Relaxed structures: In2O3

Films of In2O3 with (0001) faces were cut to different thicknesses. Each has the bulk's composition, and bare surfaces. The in-plane lattice was held at the bulk's, and all atoms relaxed.

In2O3 (R-3c), relaxed in PBEsol (Quantum ESPRESSO):
{"group": "R-3c", "cell": {"a": 5.501, "c": 14.496}, "sites": [["In", "12c", 0, 0, 0.1425], ["O", "18e", 0, 0.296, 0.25]]}

The (0001) surface of In2O3 (R-3c), 4.8 Å film, relaxed in PBEsol (Quantum ESPRESSO):
10
Lattice="5.5013 0 0 -2.7507 4.7643 0 0 0 17.1489" pbc="T T F"
In 2.751 1.588 7.016
O -0.787 1.588 7.348
O 1.769 3.289 7.348
O -0.982 4.652 7.348
In 0 0 8.574
In 0 3.176 8.574
O 0.787 1.588 9.801
O -1.769 3.289 9.801
O 0.982 4.652 9.801
In 2.751 1.588 10.133

The (0001) surface of In2O3 (R-3c), 7.3 Å film, relaxed in PBEsol (Quantum ESPRESSO):
15
Lattice="5.5013 0 0 -2.7507 4.7643 0 0 0 19.5739" pbc="T T F"
O -0.769 1.505 7.341
O 1.832 3.346 7.341
O -1.063 4.678 7.341
In 2.751 1.588 7.407
In 0 3.176 8.3
In 0 0 8.663
O 0.866 1.676 9.787
O -1.732 3.176 9.787
O 0.866 4.676 9.787
In 2.751 1.588 10.911
In 0 3.176 11.274
In 0 0 12.167
O 1.981 0.084 12.233
O 4.438 1.674 12.233
O 1.832 3.007 12.233

The (0001) surface of In2O3 (R-3c), 9.7 Å film, relaxed in PBEsol (Quantum ESPRESSO):
20
Lattice="5.5013 0 0 -2.7507 4.7643 0 0 0 21.9989" pbc="T T F"
O -0.769 1.471 7.33
In 2.751 1.588 7.323
O 1.861 3.363 7.33
O -1.092 4.695 7.33
In 0 3.176 8.224
In 0 0 8.733
O 0.87 1.735 9.743
O -1.683 3.144 9.743
O 0.813 4.65 9.743
In 2.751 1.588 10.754
In 0 3.176 11.245
O 1.938 0.114 12.256
O 4.434 1.621 12.256
O 1.881 3.029 12.256
In 0 0 13.266
In 2.751 1.588 13.775
O 3.843 0.069 14.669
O 0.889 1.402 14.669
In 0 3.176 14.676
O 3.52 3.293 14.669
